Orthorhombic Ba4NiAgO8 from first principles

This crystal was modelled from Ba2CuO4 (I4/mmm) by replacing 50% of the Cu by Ag in an ordered pattern, then replacing Cu by Ni.

How was it computed?
VASP relaxed the cell in r2SCAN, with PBE PAW potentials (O, Ni, Ag, Ba_sv_GW), a 520 eV cutoff, Gaussian smearing of 0.1 eV. A copy was also relaxed with PBEsol (VASP) and the machine-learned potential SevenNet-0.

Computing times, on virtual CPUs of a shared AMD EPYC server
Method | k-points | One run
r2SCAN (VASP) | 6×6×6 | not given
PBEsol (VASP) | 6×6×6 | not given
SevenNet-0 | n/a | under 1 s on 1 CPU
PBEsol+DMFT (w2dynamics) | 6×6×6 | 29 min on 8 CPUs
One run is the wall time to compute the 14-atom cell from scratch, at fixed geometry with those k-points, plus any analysis of its bands, orbitals and charges, which differs between methods. DMFT's k-points and times are for primitive cells, which can have fewer atoms, and one run covers its bands and all the iterations of its loop.

r2SCAN often misses the gap of magnetic compounds like this one. The density of states is a broadened average over interpolated bands, and can be 20% or more from the value at the Fermi level itself. The spins were started parallel, and another order may lie lower.

Where are the atoms?
The crystal is orthorhombic, Cmmm (No. 65), with a = 5.752 Å, b = 13.012 Å, c = 5.751 Å. Its sites are O 8o (0.261, 0, 0.263), 4j (0, 0.3550, 1/2), 4i (0, 0.1573, 0); Ag 2a (0, 0, 0); Ni 2c (0, 1/2, 1/2); Ba 4j (0, 0.1414, 1/2), 4i (0, 0.3596, 0).

What is known of its stability?
At 0 K, SevenNet-0 finds no imaginary vibration in a supercell of 56 atoms.

What does the calculation predict?
Property | r2SCAN | PBEsol | SevenNet-0
Formation energy (eV/atom) | −1.975 | −1.855 | n/a
Spin moment per atom (μB) | 0.05 | 0.05 | n/a
Volume per atom (Å³) | 15.37 | 14.94 | 16.15
Bulk modulus (GPa) | n/a | n/a | 69
Density of states within 0.4 eV of E_F (states/eV per atom) | 0.61 | 0.75 | n/a

It has no band gap in r2SCAN, and the states at the Fermi level are mainly O p and Ni d. The hybrid HSE06 in the program VASP has no result, as it failed a test of convergence. Dynamical mean-field theory (PBEsol+DMFT in w2dynamics; U = 8.9 eV and J = 0.93 eV on Ni d; a static U of 8 eV on O p) describes the paramagnet at 600 K. Such results depend on U and J, and some true Mott insulators stay metals. The paramagnet is a Fermi liquid. It has a mass enhancement of 1.1 and no large unscreened d moment.